Relaxed structures: YbCd2Sb2

One point defect at a time was put into YbCd2Sb2: Yb vacancy; He interstitial; C interstitial. The perfect cell has 30 atoms. Its lattice was held, and the atoms relaxed.

YbCd2Sb2 (P-3m1), relaxed in r2SCAN (VASP):
{"group": "P-3m1", "cell": {"a": 4.665, "c": 7.544}, "sites": [["Cd", "2d", "1/3", "2/3", 0.368], ["Sb", "2d", "1/3", "2/3", 0.7658], ["Yb", "1a", 0, 0, 0]]}

YbCd2Sb2 (P-3m1), relaxed in PBEsol (VASP):
{"group": "P-3m1", "cell": {"a": 4.622, "c": 7.407}, "sites": [["Cd", "2d", "1/3", "2/3", 0.632], ["Sb", "2d", "1/3", "2/3", 0.2311], ["Yb", "1a", 0, 0, 0]]}

A neutral Yb vacancy in YbCd2Sb2 (P-3m1), 30-atom cell, relaxed in r2SCAN (VASP):
{"group": "P-31m", "cell": {"a": 8.079, "c": 15.088}, "sites": [["Cd", "6k", 0, 0.335, 0.6887], ["Cd", "6k", 0, 0.3402, 0.179], ["Sb", "6k", 0, 0.3272, 0.8849], ["Sb", "6k", 0, 0.3318, 0.3823], ["Yb", "1b", 0, 0, 0.5], ["Yb", "2c", "1/3", "2/3", 0], ["Yb", "2d", "1/3", "2/3", 0.5]]}

A neutral Yb vacancy in YbCd2Sb2 (P-3m1), 30-atom cell, relaxed in PBEsol (VASP):
{"group": "P-31m", "cell": {"a": 8.006, "c": 14.814}, "sites": [["Cd", "6k", 0, 0.3332, 0.6898], ["Cd", "6k", 0, 0.3456, 0.179], ["Sb", "6k", 0, 0.3215, 0.8886], ["Sb", "6k", 0, 0.3327, 0.3832], ["Yb", "1b", 0, 0, 0.5], ["Yb", "2c", "1/3", "2/3", 0], ["Yb", "2d", "1/3", "2/3", 0.5]]}

A neutral He interstitial in YbCd2Sb2 (P-3m1), 30-atom cell, relaxed in r2SCAN (VASP):
{"group": "P-31m", "cell": {"a": 8.079, "c": 15.088}, "sites": [["Cd", "6k", 0, 0.3334, 0.4341], ["Cd", "6k", 0, 0.3382, 0.933], ["He", "1a", 0, 0, 0], ["Sb", "6k", 0, 0.3313, 0.1328], ["Sb", "6k", 0, 0.3334, 0.633], ["Yb", "2e", 0, 0, 0.251], ["Yb", "4h", "1/3", "2/3", 0.2497]]}

A neutral He interstitial in YbCd2Sb2 (P-3m1), 30-atom cell, relaxed in PBEsol (VASP):
{"group": "P-31m", "cell": {"a": 8.006, "c": 14.814}, "sites": [["Cd", "6k", 0, 0.333, 0.434], ["Cd", "6k", 0, 0.3387, 0.933], ["He", "1a", 0, 0, 0], ["Sb", "6k", 0, 0.3308, 0.1345], ["Sb", "6k", 0, 0.3337, 0.6343], ["Yb", "2e", 0, 0, 0.2516], ["Yb", "4h", "1/3", "2/3", 0.2498]]}

A neutral C interstitial in YbCd2Sb2 (P-3m1), 30-atom cell, relaxed in r2SCAN (VASP):
{"group": "P-31m", "cell": {"a": 8.079, "c": 15.088}, "sites": [["C", "1a", 0, 0, 0], ["Cd", "6k", 0, 0.3082, 0.934], ["Cd", "6k", 0, 0.3348, 0.434], ["Sb", "6k", 0, 0.3308, 0.6332], ["Sb", "6k", 0, 0.353, 0.1334], ["Yb", "2e", 0, 0, 0.2398], ["Yb", "4h", "1/3", "2/3", 0.2531]]}

A neutral C interstitial in YbCd2Sb2 (P-3m1), 30-atom cell, relaxed in PBEsol (VASP):
{"group": "P-31m", "cell": {"a": 8.006, "c": 14.814}, "sites": [["C", "1a", 0, 0, 0], ["Cd", "6k", 0, 0.3066, 0.9336], ["Cd", "6k", 0, 0.3363, 0.4339], ["Sb", "6k", 0, 0.3293, 0.6351], ["Sb", "6k", 0, 0.3556, 0.134], ["Yb", "2e", 0, 0, 0.2352], ["Yb", "4h", "1/3", "2/3", 0.2537]]}
